Relaxed structures: InGaAlN3

Biaxial strain was applied to InGaAlN3 in the (010) plane. Positive strain is tensile. Indices refer to the conventional cell of the ordered crystal (Cm). The atoms and the rest of the lattice relaxed, so that the only stress is the imposed one.

InGaAlN3 (Cm), -2.4% biaxial strain in the (010) plane, relaxed in PBE (VASP):
{"group": "Cm", "cell": {"a": 11.935, "b": 3.354, "c": 7.666, "beta": 105.14}, "sites": [["Al", "2a", 0.3893, 0.5, 0.7753], ["Al", "2a", 0.4423, 0.5, 0.3965], ["Ga", "2a", 0.1061, 0.5, 0.7233], ["Ga", "2a", 0.2817, 0, 0.0484], ["In", "2a", 0.0514, 0.5, 0.1094], ["In", "2a", 0.2262, 0, 0.4518], ["N", "2a", 0.0859, 0, 0.578], ["N", "2a", 0.1595, 0, 0.1679], ["N", "2a", 0.2669, 0.5, 0.8979], ["N", "2a", 0.3322, 0.5, 0.528], ["N", "2a", 0.423, 0, 0.2603], ["N", "2a", 0.4708, 0, 0.8279]]}

InGaAlN3 (Cm), -1.2% biaxial strain in the (010) plane, relaxed in PBE (VASP):
{"group": "Cm", "cell": {"a": 12.081, "b": 3.322, "c": 7.76, "beta": 105.14}, "sites": [["Al", "2a", 0.3889, 0.5, 0.7751], ["Al", "2a", 0.4421, 0.5, 0.3971], ["Ga", "2a", 0.106, 0.5, 0.7236], ["Ga", "2a", 0.2813, 0, 0.0493], ["In", "2a", 0.0506, 0.5, 0.1091], ["In", "2a", 0.2254, 0, 0.4514], ["N", "2a", 0.0856, 0, 0.576], ["N", "2a", 0.1606, 0, 0.1695], ["N", "2a", 0.2666, 0.5, 0.8964], ["N", "2a", 0.3335, 0.5, 0.5293], ["N", "2a", 0.4226, 0, 0.2586], ["N", "2a", 0.4722, 0, 0.8294]]}

InGaAlN3 (Cm), +1.2% biaxial strain in the (010) plane, relaxed in PBE (VASP):
{"group": "Cm", "cell": {"a": 12.375, "b": 3.269, "c": 7.949, "beta": 105.14}, "sites": [["Al", "2a", 0.3884, 0.5, 0.7746], ["Al", "2a", 0.4416, 0.5, 0.3981], ["Ga", "2a", 0.1056, 0.5, 0.7237], ["Ga", "2a", 0.2806, 0, 0.0507], ["In", "2a", 0.0494, 0.5, 0.1085], ["In", "2a", 0.2242, 0, 0.4505], ["N", "2a", 0.085, 0, 0.5728], ["N", "2a", 0.1624, 0, 0.1722], ["N", "2a", 0.2663, 0.5, 0.8944], ["N", "2a", 0.3354, 0.5, 0.5315], ["N", "2a", 0.4223, 0, 0.256], ["N", "2a", 0.4743, 0, 0.8318]]}

InGaAlN3 (Cm), +2.4% biaxial strain in the (010) plane, relaxed in PBE (VASP):
{"group": "Cm", "cell": {"a": 12.522, "b": 3.248, "c": 8.043, "beta": 105.14}, "sites": [["Al", "2a", 0.3882, 0.5, 0.7744], ["Al", "2a", 0.4414, 0.5, 0.3984], ["Ga", "2a", 0.1053, 0.5, 0.7235], ["Ga", "2a", 0.2802, 0, 0.0512], ["In", "2a", 0.0489, 0.5, 0.1082], ["In", "2a", 0.2239, 0, 0.45], ["N", "2a", 0.0848, 0, 0.5716], ["N", "2a", 0.163, 0, 0.1733], ["N", "2a", 0.2662, 0.5, 0.8938], ["N", "2a", 0.3362, 0.5, 0.5324], ["N", "2a", 0.4222, 0, 0.2552], ["N", "2a", 0.475, 0, 0.8328]]}

InGaAlN3 (Cm), +2.4% biaxial strain in the (010) plane, other dimensions held, relaxed in PBE (VASP):
{"group": "Cm", "cell": {"a": 12.522, "b": 3.295, "c": 8.043, "beta": 105.14}, "sites": [["Al", "2a", 0.3883, 0.5, 0.7744], ["Al", "2a", 0.4416, 0.5, 0.3983], ["Ga", "2a", 0.1052, 0.5, 0.723], ["Ga", "2a", 0.2802, 0, 0.0511], ["In", "2a", 0.0495, 0.5, 0.1083], ["In", "2a", 0.2245, 0, 0.4503], ["N", "2a", 0.0851, 0, 0.5723], ["N", "2a", 0.1622, 0, 0.1727], ["N", "2a", 0.2664, 0.5, 0.8947], ["N", "2a", 0.3356, 0.5, 0.5317], ["N", "2a", 0.4225, 0, 0.2561], ["N", "2a", 0.4743, 0, 0.832]]}
